Relaxed structures: Fe5Co2

In Fe5Co2, every Co atom was replaced by Ni or Pt. Each began in the structure of Fe5Co2, and the atoms and the lattice relaxed within its symmetry.

Fe5Ni2 (C2/m), spin-polarized, relaxed in PBEsol (VASP):
{"group": "C2/m", "cell": {"a": 8.77, "b": 2.863, "c": 6.198, "beta": 98.42}, "sites": [["Fe", "2a", 0, 0, 0], ["Fe", "4i", 0.0703, 0.5, 0.7171], ["Fe", "4i", 0.1423, 0, 0.4317], ["Ni", "4i", 0.2133, 0.5, 0.147]]}

Fe5Pt2 (C2/m), spin-polarized, relaxed in PBEsol (VASP):
{"group": "C2/m", "cell": {"a": 9.244, "b": 2.815, "c": 6.765, "beta": 96.54}, "sites": [["Fe", "2a", 0, 0, 0], ["Fe", "4i", 0.0542, 0.5, 0.7089], ["Fe", "4i", 0.1415, 0, 0.4481], ["Pt", "4i", 0.2197, 0.5, 0.166]]}

Fe5Pt2 (C2/m), held on the lattice of Fe5Co2, spin-polarized, relaxed in PBEsol (VASP):
{"group": "C2/m", "cell": {"a": 8.856, "b": 2.799, "c": 6.273, "beta": 98.23}, "sites": [["Fe", "2a", 0, 0, 0], ["Fe", "4i", 0.051, 0.5, 0.7117], ["Fe", "4i", 0.1404, 0, 0.4541], ["Pt", "4i", 0.2196, 0.5, 0.1659]]}
